Computed properties of Zn5Sc3 (Cmmm)

Zn5Sc3 was modelled from Mg5Sc3 (Cmmm) by replacing Mg by Zn.

Method
Our DFT code relaxed the cell in PBEsol, with our DFT code's soft PAW datasets, plane waves to 420 eV, Gaussian smearing of 0.1 eV. A copy was also relaxed with the hybrid HSE06 (our DFT code) and the machine-learned potential PET-OMAD-S.

Computing times, on virtual CPUs of a shared AMD EPYC server
Method | k-points | One run
PBEsol (our DFT code) | 7×7×8 | 47 s on 1 CPU
TM (VASP) | 7×7×8 | not given
r2SCAN (our DFT code) | 7×7×8 | 41 s on 1 CPU
HSE06 (our DFT code) | 6×6×7 | 44 s on 6 CPUs
PET-OMAD-S | n/a | under 1 s on 1 CPU
One run is the wall time to compute the 8-atom cell from scratch, at fixed geometry with those k-points, plus any analysis of its bands, orbitals and charges, which differs between methods.

A machine-learned potential finds that this structure, once disturbed, distorts and gains at least 8 meV per atom. HSE06 tends to make a metal's bands too wide and its moments too large, so a GGA is often nearer to measurement. The density of states is a broadened average over interpolated bands, and can be 20% or more from the value at the Fermi level itself.

Structure
data_Zn5Sc3
_symmetry_space_group_name_H-M 'Cmmm'
_symmetry_Int_Tables_number 65
_cell_length_a 6.642
_cell_length_b 9.148
_cell_length_c 4.46
_cell_angle_alpha 90
_cell_angle_beta 90
_cell_angle_gamma 90
loop_
_atom_site_label
_atom_site_fract_x
_atom_site_fract_y
_atom_site_fract_z
Zn1 0 0.5 0
Zn2 0.25 0.25 0
Zn3 0.2456 0 0.5
Sc1 0 0 0
Sc2 0 0.2679 0.5

Properties
Property | PBEsol | HSE06 | PET-OMAD-S
Formation energy (eV/atom) | −0.318 | −0.325 | −0.326
Volume per atom (Å³) | 16.94 | 17.87 | 16.92
Bulk modulus (GPa) | 84 | 76 | 79
Density of states at E_F (states/eV per atom) | 0.50 | 0.33 | n/a
Shear modulus (GPa) | 42 | 45 | 37
Debye temperature from elasticity (K) | 351 | 367 | 331

It has no band gap in PBEsol, and the states at the Fermi level are mainly Sc d. It has none in HSE06 either.

Stability
At 0 K, PBEsol finds no imaginary vibration at the zone centre, though PET-OMAD-S finds it unstable, with imaginary vibration in a supercell of 64 atoms (down to 44i cm⁻¹).